Relaxed structures: Co

In pure Co, one Co atom in 27 was replaced by Ni or Ru. All runs used one cell of 27 atoms, in which the atoms and the lattice relaxed.

Ni substituting for Co in Co (Fm-3m), 1 in 27, spin-polarized, relaxed in PBEsol (VASP):
{"group": "Fm-3m", "cell": {"a": 10.392}, "sites": [["Co", "24e", 0, 0, 0.3334], ["Co", "32f", 0.1666, 0.1666, 0.3334], ["Co", "48h", 0, 0.167, 0.167], ["Ni", "4a", 0, 0, 0]]}

Ru substituting for Co in Co (Fm-3m), 1 in 27, spin-polarized, relaxed in PBEsol (VASP):
{"group": "Fm-3m", "cell": {"a": 10.431}, "sites": [["Co", "24e", 0, 0, 0.3334], ["Co", "32f", 0.1668, 0.1668, 0.3332], ["Co", "48h", 0, 0.1686, 0.1686], ["Ru", "4a", 0, 0, 0]]}
